Relaxed structures: TiSiC2

Biaxial strain was applied to TiSiC2 in the (0001) plane. Positive strain is tensile. Indices refer to the conventional cell of the ordered crystal (R3m). The atoms and the rest of the lattice relaxed, so that the only stress is the imposed one.

TiSiC2 (R3m), relaxed in rev-vdW-DF2 (VASP):
{"group": "R3m", "cell": {"a": 3.186, "c": 32.047}, "sites": [["C", "3a", 0, 0, 0.0005], ["C", "3a", 0, 0, 0.2559], ["C", "3a", 0, 0, 0.4998], ["C", "3a", 0, 0, 0.7449], ["Si", "3a", 0, 0, 0.0605], ["Si", "3a", 0, 0, 0.3148], ["Ti", "3a", 0, 0, 0.5637], ["Ti", "3a", 0, 0, 0.8099]]}

TiSiC2 (R3m), relaxed in r2SCAN+D3(BJ) (our DFT code):
{"group": "R3m", "cell": {"a": 3.172, "c": 31.859}, "sites": [["C", "3a", 0, 0, 0.0005], ["C", "3a", 0, 0, 0.2559], ["C", "3a", 0, 0, 0.4999], ["C", "3a", 0, 0, 0.7447], ["Si", "3a", 0, 0, 0.0603], ["Si", "3a", 0, 0, 0.3148], ["Ti", "3a", 0, 0, 0.564], ["Ti", "3a", 0, 0, 0.8099]]}

TiSiC2 (R3m), relaxed in SCAN+rVV10 (VASP):
{"group": "R3m", "cell": {"a": 3.179, "c": 31.921}, "sites": [["C", "3a", 0, 0, 0.2552], ["C", "3a", 0, 0, 0.5001], ["C", "3a", 0, 0, 0.7441], ["C", "3a", 0, 0, 0.9996], ["Si", "3a", 0, 0, 0.6853], ["Si", "3a", 0, 0, 0.9397], ["Ti", "3a", 0, 0, 0.19], ["Ti", "3a", 0, 0, 0.436]]}

TiSiC2 (R3m), relaxed in HSE06 (our DFT code):
{"group": "R3m", "cell": {"a": 3.177, "c": 31.846}, "sites": [["C", "3a", 0, 0, 0.255], ["C", "3a", 0, 0, 0.5002], ["C", "3a", 0, 0, 0.7444], ["C", "3a", 0, 0, 0.9996], ["Si", "3a", 0, 0, 0.6852], ["Si", "3a", 0, 0, 0.9397], ["Ti", "3a", 0, 0, 0.19], ["Ti", "3a", 0, 0, 0.436]]}

TiSiC2 (R3m), relaxed in HISS (our DFT code):
{"group": "R3m", "cell": {"a": 3.166, "c": 31.708}, "sites": [["C", "3a", 0, 0, 0.255], ["C", "3a", 0, 0, 0.5002], ["C", "3a", 0, 0, 0.7444], ["C", "3a", 0, 0, 0.9996], ["Si", "3a", 0, 0, 0.6852], ["Si", "3a", 0, 0, 0.9398], ["Ti", "3a", 0, 0, 0.1899], ["Ti", "3a", 0, 0, 0.4359]]}

TiSiC2 (R3m), relaxed in LDA (CP2K):
{"group": "R3m", "cell": {"a": 3.143, "c": 31.593}, "sites": [["C", "3a", 0, 0, 0.255], ["C", "3a", 0, 0, 0.5003], ["C", "3a", 0, 0, 0.7443], ["C", "3a", 0, 0, 0.9994], ["Si", "3a", 0, 0, 0.6852], ["Si", "3a", 0, 0, 0.9393], ["Ti", "3a", 0, 0, 0.19], ["Ti", "3a", 0, 0, 0.4365]]}

TiSiC2 (R3m), -1% biaxial strain in the (0001) plane, relaxed in r2SCAN (our DFT code):
{"group": "R3m", "cell": {"a": 3.152, "c": 32.124}, "sites": [["C", "3a", 0, 0, 0.2553], ["C", "3a", 0, 0, 0.4999], ["C", "3a", 0, 0, 0.7437], ["C", "3a", 0, 0, 0.9995], ["Si", "3a", 0, 0, 0.6851], ["Si", "3a", 0, 0, 0.9399], ["Ti", "3a", 0, 0, 0.1904], ["Ti", "3a", 0, 0, 0.4361]]}

TiSiC2 (R3m), -1% biaxial strain in the (0001) plane, relaxed in PBEsol (our DFT code):
{"group": "R3m", "cell": {"a": 3.139, "c": 32.04}, "sites": [["C", "3a", 0, 0, 0.2551], ["C", "3a", 0, 0, 0.5], ["C", "3a", 0, 0, 0.7439], ["C", "3a", 0, 0, 0.9994], ["Si", "3a", 0, 0, 0.6851], ["Si", "3a", 0, 0, 0.9397], ["Ti", "3a", 0, 0, 0.1904], ["Ti", "3a", 0, 0, 0.4364]]}

TiSiC2 (R3m), -1% biaxial strain in the (0001) plane, relaxed in rev-vdW-DF2 (VASP):
{"group": "R3m", "cell": {"a": 3.155, "c": 32.213}, "sites": [["C", "3a", 0, 0, 0.2552], ["C", "3a", 0, 0, 0.5], ["C", "3a", 0, 0, 0.7437], ["C", "3a", 0, 0, 0.9994], ["Si", "3a", 0, 0, 0.6851], ["Si", "3a", 0, 0, 0.9397], ["Ti", "3a", 0, 0, 0.1905], ["Ti", "3a", 0, 0, 0.4364]]}

TiSiC2 (R3m), -1% biaxial strain in the (0001) plane, relaxed in SCAN+rVV10 (VASP):
{"group": "R3m", "cell": {"a": 3.147, "c": 32.078}, "sites": [["C", "3a", 0, 0, 0.0004], ["C", "3a", 0, 0, 0.2563], ["C", "3a", 0, 0, 0.5002], ["C", "3a", 0, 0, 0.7447], ["Si", "3a", 0, 0, 0.06], ["Si", "3a", 0, 0, 0.3148], ["Ti", "3a", 0, 0, 0.564], ["Ti", "3a", 0, 0, 0.8098]]}

TiSiC2 (R3m), -1% biaxial strain in the (0001) plane, relaxed in HSE06 (our DFT code):
{"group": "R3m", "cell": {"a": 3.145, "c": 32.004}, "sites": [["C", "3a", 0, 0, 0.0005], ["C", "3a", 0, 0, 0.256], ["C", "3a", 0, 0, 0.5], ["C", "3a", 0, 0, 0.7449], ["Si", "3a", 0, 0, 0.0601], ["Si", "3a", 0, 0, 0.3149], ["Ti", "3a", 0, 0, 0.5639], ["Ti", "3a", 0, 0, 0.8097]]}

TiSiC2 (R3m), -1% biaxial strain in the (0001) plane, relaxed in HISS (our DFT code):
{"group": "R3m", "cell": {"a": 3.134, "c": 31.861}, "sites": [["C", "3a", 0, 0, 0.2551], ["C", "3a", 0, 0, 0.5], ["C", "3a", 0, 0, 0.7441], ["C", "3a", 0, 0, 0.9995], ["Si", "3a", 0, 0, 0.6851], ["Si", "3a", 0, 0, 0.94], ["Ti", "3a", 0, 0, 0.1903], ["Ti", "3a", 0, 0, 0.4359]]}

TiSiC2 (R3m), -1% biaxial strain in the (0001) plane, relaxed in LDA (CP2K):
{"group": "R3m", "cell": {"a": 3.112, "c": 31.76}, "sites": [["C", "3a", 0, 0, 0.2551], ["C", "3a", 0, 0, 0.5001], ["C", "3a", 0, 0, 0.7439], ["C", "3a", 0, 0, 0.9994], ["Si", "3a", 0, 0, 0.6851], ["Si", "3a", 0, 0, 0.9396], ["Ti", "3a", 0, 0, 0.1904], ["Ti", "3a", 0, 0, 0.4366]]}

TiSiC2 (R3m), +1% biaxial strain in the (0001) plane, relaxed in r2SCAN (our DFT code):
{"group": "R3m", "cell": {"a": 3.216, "c": 31.809}, "sites": [["C", "3a", 0, 0, 0.2551], ["C", "3a", 0, 0, 0.5003], ["C", "3a", 0, 0, 0.7445], ["C", "3a", 0, 0, 0.9996], ["Si", "3a", 0, 0, 0.6853], ["Si", "3a", 0, 0, 0.9395], ["Ti", "3a", 0, 0, 0.1897], ["Ti", "3a", 0, 0, 0.4359]]}

TiSiC2 (R3m), +1% biaxial strain in the (0001) plane, relaxed in PBEsol (our DFT code):
{"group": "R3m", "cell": {"a": 3.203, "c": 31.698}, "sites": [["C", "3a", 0, 0, 0.2549], ["C", "3a", 0, 0, 0.5004], ["C", "3a", 0, 0, 0.7447], ["C", "3a", 0, 0, 0.9996], ["Si", "3a", 0, 0, 0.6853], ["Si", "3a", 0, 0, 0.9392], ["Ti", "3a", 0, 0, 0.1896], ["Ti", "3a", 0, 0, 0.4363]]}

TiSiC2 (R3m), +1% biaxial strain in the (0001) plane, relaxed in rev-vdW-DF2 (VASP):
{"group": "R3m", "cell": {"a": 3.218, "c": 31.879}, "sites": [["C", "3a", 0, 0, 0.255], ["C", "3a", 0, 0, 0.5004], ["C", "3a", 0, 0, 0.7446], ["C", "3a", 0, 0, 0.9995], ["Si", "3a", 0, 0, 0.6853], ["Si", "3a", 0, 0, 0.9393], ["Ti", "3a", 0, 0, 0.1897], ["Ti", "3a", 0, 0, 0.4362]]}

TiSiC2 (R3m), +1% biaxial strain in the (0001) plane, relaxed in SCAN+rVV10 (VASP):
{"group": "R3m", "cell": {"a": 3.211, "c": 31.755}, "sites": [["C", "3a", 0, 0, 0.0004], ["C", "3a", 0, 0, 0.2555], ["C", "3a", 0, 0, 0.4997], ["C", "3a", 0, 0, 0.7449], ["Si", "3a", 0, 0, 0.0605], ["Si", "3a", 0, 0, 0.3147], ["Ti", "3a", 0, 0, 0.564], ["Ti", "3a", 0, 0, 0.8104]]}

TiSiC2 (R3m), +1% biaxial strain in the (0001) plane, relaxed in HSE06 (our DFT code):
{"group": "R3m", "cell": {"a": 3.208, "c": 31.687}, "sites": [["C", "3a", 0, 0, 0.0004], ["C", "3a", 0, 0, 0.2552], ["C", "3a", 0, 0, 0.4997], ["C", "3a", 0, 0, 0.7451], ["Si", "3a", 0, 0, 0.0605], ["Si", "3a", 0, 0, 0.3147], ["Ti", "3a", 0, 0, 0.5641], ["Ti", "3a", 0, 0, 0.8104]]}

TiSiC2 (R3m), +1% biaxial strain in the (0001) plane, relaxed in HISS (our DFT code):
{"group": "R3m", "cell": {"a": 3.197, "c": 31.555}, "sites": [["C", "3a", 0, 0, 0.0004], ["C", "3a", 0, 0, 0.2552], ["C", "3a", 0, 0, 0.4997], ["C", "3a", 0, 0, 0.7451], ["Si", "3a", 0, 0, 0.0604], ["Si", "3a", 0, 0, 0.3147], ["Ti", "3a", 0, 0, 0.5642], ["Ti", "3a", 0, 0, 0.8104]]}

TiSiC2 (R3m), +1% biaxial strain in the (0001) plane, relaxed in LDA (CP2K):
{"group": "R3m", "cell": {"a": 3.175, "c": 31.424}, "sites": [["C", "3a", 0, 0, 0.0005], ["C", "3a", 0, 0, 0.2553], ["C", "3a", 0, 0, 0.4995], ["C", "3a", 0, 0, 0.7451], ["Si", "3a", 0, 0, 0.0609], ["Si", "3a", 0, 0, 0.3147], ["Ti", "3a", 0, 0, 0.5636], ["Ti", "3a", 0, 0, 0.8104]]}

TiSiC2 (R3m), +2% biaxial strain in the (0001) plane, relaxed in r2SCAN (our DFT code):
{"group": "R3m", "cell": {"a": 3.247, "c": 31.651}, "sites": [["C", "3a", 0, 0, 0.255], ["C", "3a", 0, 0, 0.5005], ["C", "3a", 0, 0, 0.7449], ["C", "3a", 0, 0, 0.9997], ["Si", "3a", 0, 0, 0.6855], ["Si", "3a", 0, 0, 0.9393], ["Ti", "3a", 0, 0, 0.1893], ["Ti", "3a", 0, 0, 0.4358]]}

TiSiC2 (R3m), +2% biaxial strain in the (0001) plane, relaxed in PBEsol (our DFT code):
{"group": "R3m", "cell": {"a": 3.234, "c": 31.524}, "sites": [["C", "3a", 0, 0, 0.2548], ["C", "3a", 0, 0, 0.5006], ["C", "3a", 0, 0, 0.7452], ["C", "3a", 0, 0, 0.9996], ["Si", "3a", 0, 0, 0.6854], ["Si", "3a", 0, 0, 0.939], ["Ti", "3a", 0, 0, 0.1892], ["Ti", "3a", 0, 0, 0.4362]]}

TiSiC2 (R3m), +2% biaxial strain in the (0001) plane, relaxed in rev-vdW-DF2 (VASP):
{"group": "R3m", "cell": {"a": 3.25, "c": 31.71}, "sites": [["C", "3a", 0, 0, 0.2549], ["C", "3a", 0, 0, 0.5006], ["C", "3a", 0, 0, 0.745], ["C", "3a", 0, 0, 0.9996], ["Si", "3a", 0, 0, 0.6854], ["Si", "3a", 0, 0, 0.9391], ["Ti", "3a", 0, 0, 0.1893], ["Ti", "3a", 0, 0, 0.4361]]}

TiSiC2 (R3m), +2% biaxial strain in the (0001) plane, relaxed in r2SCAN+D3(BJ) (our DFT code):
{"group": "R3m", "cell": {"a": 3.235, "c": 31.542}, "sites": [["C", "3a", 0, 0, 0.255], ["C", "3a", 0, 0, 0.5005], ["C", "3a", 0, 0, 0.7449], ["C", "3a", 0, 0, 0.9997], ["Si", "3a", 0, 0, 0.6854], ["Si", "3a", 0, 0, 0.9393], ["Ti", "3a", 0, 0, 0.1894], ["Ti", "3a", 0, 0, 0.4358]]}

TiSiC2 (R3m), +2% biaxial strain in the (0001) plane, relaxed in SCAN+rVV10 (VASP):
{"group": "R3m", "cell": {"a": 3.243, "c": 31.595}, "sites": [["C", "3a", 0, 0, 0.0003], ["C", "3a", 0, 0, 0.2551], ["C", "3a", 0, 0, 0.4995], ["C", "3a", 0, 0, 0.745], ["Si", "3a", 0, 0, 0.0608], ["Si", "3a", 0, 0, 0.3146], ["Ti", "3a", 0, 0, 0.5641], ["Ti", "3a", 0, 0, 0.8107]]}

TiSiC2 (R3m), +2% biaxial strain in the (0001) plane, relaxed in HSE06 (our DFT code):
{"group": "R3m", "cell": {"a": 3.24, "c": 31.526}, "sites": [["C", "3a", 0, 0, 0.0003], ["C", "3a", 0, 0, 0.2548], ["C", "3a", 0, 0, 0.4995], ["C", "3a", 0, 0, 0.7452], ["Si", "3a", 0, 0, 0.0607], ["Si", "3a", 0, 0, 0.3146], ["Ti", "3a", 0, 0, 0.5642], ["Ti", "3a", 0, 0, 0.8107]]}

TiSiC2 (R3m), +2% biaxial strain in the (0001) plane, relaxed in HISS (our DFT code):
{"group": "R3m", "cell": {"a": 3.229, "c": 31.4}, "sites": [["C", "3a", 0, 0, 0.2548], ["C", "3a", 0, 0, 0.5005], ["C", "3a", 0, 0, 0.7452], ["C", "3a", 0, 0, 0.9997], ["Si", "3a", 0, 0, 0.6854], ["Si", "3a", 0, 0, 0.9394], ["Ti", "3a", 0, 0, 0.1893], ["Ti", "3a", 0, 0, 0.4357]]}

TiSiC2 (R3m), +2% biaxial strain in the (0001) plane, relaxed in LDA (CP2K):
{"group": "R3m", "cell": {"a": 3.206, "c": 31.253}, "sites": [["C", "3a", 0, 0, 0.0004], ["C", "3a", 0, 0, 0.2549], ["C", "3a", 0, 0, 0.4993], ["C", "3a", 0, 0, 0.7452], ["Si", "3a", 0, 0, 0.0611], ["Si", "3a", 0, 0, 0.3146], ["Ti", "3a", 0, 0, 0.5637], ["Ti", "3a", 0, 0, 0.8108]]}

TiSiC2 (R3m), +2% biaxial strain in the (0001) plane, other dimensions held, relaxed in r2SCAN (our DFT code):
{"group": "R3m", "cell": {"a": 3.247, "c": 31.968}, "sites": [["C", "3a", 0, 0, 0.255], ["C", "3a", 0, 0, 0.5003], ["C", "3a", 0, 0, 0.7447], ["C", "3a", 0, 0, 0.9996], ["Si", "3a", 0, 0, 0.6854], ["Si", "3a", 0, 0, 0.9395], ["Ti", "3a", 0, 0, 0.1895], ["Ti", "3a", 0, 0, 0.4358]]}

TiSiC2 (R3m), +2% biaxial strain in the (0001) plane, other dimensions held, relaxed in PBEsol (our DFT code):
{"group": "R3m", "cell": {"a": 3.234, "c": 31.87}, "sites": [["C", "3a", 0, 0, 0.2548], ["C", "3a", 0, 0, 0.5005], ["C", "3a", 0, 0, 0.7449], ["C", "3a", 0, 0, 0.9996], ["Si", "3a", 0, 0, 0.6854], ["Si", "3a", 0, 0, 0.9392], ["Ti", "3a", 0, 0, 0.1894], ["Ti", "3a", 0, 0, 0.4362]]}

TiSiC2 (R3m), +2% biaxial strain in the (0001) plane, other dimensions held, relaxed in rev-vdW-DF2 (VASP):
{"group": "R3m", "cell": {"a": 3.25, "c": 32.048}, "sites": [["C", "3a", 0, 0, 0.2549], ["C", "3a", 0, 0, 0.5005], ["C", "3a", 0, 0, 0.7447], ["C", "3a", 0, 0, 0.9996], ["Si", "3a", 0, 0, 0.6854], ["Si", "3a", 0, 0, 0.9393], ["Ti", "3a", 0, 0, 0.1895], ["Ti", "3a", 0, 0, 0.4362]]}

TiSiC2 (R3m), +2% biaxial strain in the (0001) plane, other dimensions held, relaxed in SCAN+rVV10 (VASP):
{"group": "R3m", "cell": {"a": 3.243, "c": 31.92}, "sites": [["C", "3a", 0, 0, 0.0003], ["C", "3a", 0, 0, 0.2553], ["C", "3a", 0, 0, 0.4997], ["C", "3a", 0, 0, 0.745], ["Si", "3a", 0, 0, 0.0605], ["Si", "3a", 0, 0, 0.3146], ["Ti", "3a", 0, 0, 0.5641], ["Ti", "3a", 0, 0, 0.8106]]}

TiSiC2 (R3m), +2% biaxial strain in the (0001) plane, other dimensions held, relaxed in HSE06 (our DFT code):
{"group": "R3m", "cell": {"a": 3.24, "c": 31.845}, "sites": [["C", "3a", 0, 0, 0.0003], ["C", "3a", 0, 0, 0.255], ["C", "3a", 0, 0, 0.4996], ["C", "3a", 0, 0, 0.7452], ["Si", "3a", 0, 0, 0.0605], ["Si", "3a", 0, 0, 0.3146], ["Ti", "3a", 0, 0, 0.5642], ["Ti", "3a", 0, 0, 0.8106]]}

TiSiC2 (R3m), +2% biaxial strain in the (0001) plane, other dimensions held, relaxed in HISS (our DFT code):
{"group": "R3m", "cell": {"a": 3.229, "c": 31.71}, "sites": [["C", "3a", 0, 0, 0.2548], ["C", "3a", 0, 0, 0.5004], ["C", "3a", 0, 0, 0.745], ["C", "3a", 0, 0, 0.9997], ["Si", "3a", 0, 0, 0.6854], ["Si", "3a", 0, 0, 0.9396], ["Ti", "3a", 0, 0, 0.1894], ["Ti", "3a", 0, 0, 0.4357]]}

TiSiC2 (R3m), +2% biaxial strain in the (0001) plane, other dimensions held, relaxed in LDA (CP2K):
{"group": "R3m", "cell": {"a": 3.206, "c": 31.594}, "sites": [["C", "3a", 0, 0, 0.0005], ["C", "3a", 0, 0, 0.2551], ["C", "3a", 0, 0, 0.4995], ["C", "3a", 0, 0, 0.7452], ["Si", "3a", 0, 0, 0.0609], ["Si", "3a", 0, 0, 0.3146], ["Ti", "3a", 0, 0, 0.5637], ["Ti", "3a", 0, 0, 0.8106]]}
